Tetragonal In3GaSb4 from first principles

In3GaSb4 was modelled from In3GaAs4 (P-4m2; itself made from InAs by substitution) by replacing As by Sb.

How was it computed?
The geometry is from r2SCAN (our DFT code, 500 eV cutoff) under symmetry constraints. Single-point runs followed with the hybrid HSE06 (VASP).

Computing times, on virtual CPUs of a shared AMD EPYC server
Method | k-points | One run
r2SCAN (our DFT code) | 6×6×2 | 58 s on 1 CPU
r2SCAN+D3(BJ) (VASP) | 6×6×2 | not given
mTASK (VASP) | 6×6×2 | not given
HISS (our DFT code) | 4×4×1 | 77 s on 1 CPU
HSE06 (VASP) | 4×4×1 | not given
One run is the wall time to compute the 8-atom cell from scratch, at fixed geometry with those k-points, plus any analysis of its bands, orbitals and charges, which differs between methods.

Spin-orbit coupling is left out of the properties listed below, though the crystal holds Sb. For the thermal conductivity, force constants were fitted to randomly displaced supercells, with k-meshes of their own, for the phonons' Boltzmann equation with three-phonon, four-phonon and isotope scattering. The crystal is perfect, ordered and at its 0 K volume, and conduction and scattering by electrons are left out. With r2SCAN or PBEsol, half of about 90 measured crystals came within a fifth and nine in ten within a factor of 2, not counting the softest and most anharmonic, for which no value is given. Where a gap was too narrow for Born charges, long-range dipole forces are left out, which in tests changed a value by up to about 10%. A random alloy can conduct several times less than an ordered one, and tens of times less if its masses differ widely. A learned potential lacks long-range dipole forces, and is typically 10 to 25% from DFT.

Where are the atoms?
The crystal is tetragonal (P-4m2). Its primitive cell in fractional coordinates:
a, b, c = 4.561, 4.561, 12.926 Å; α, β, γ = 90°, 90°, 90°
Ga 0 0 0.5
Sb 0.5 0 0.6128
Sb 0 0.5 0.8711
Sb 0.5 0 0.1289
Sb 0 0.5 0.3872
In 0.5 0.5 0.7423
In 0 0 0
In 0.5 0.5 0.2577

What is known of its stability?
At 0 K, r2SCAN finds no imaginary vibration at the zone centre.

What does the calculation predict?
Band gap (eV): r2SCAN gives 0.00, HSE06 gives 0.27
Formation energy (eV/atom): r2SCAN gives −0.225
Volume per atom (Å³): r2SCAN gives 33.62
Mean lattice thermal conductivity at 300 K (W/(m K)): r2SCAN gives 12.0

It has no band gap in r2SCAN. PBEsol in our DFT code disagrees on the formation energy, giving −0.072 eV/atom. The machine-learned potential PET-OMat-S disagrees on the mean lattice thermal conductivity at 300 K, giving 8.2 W/(m K).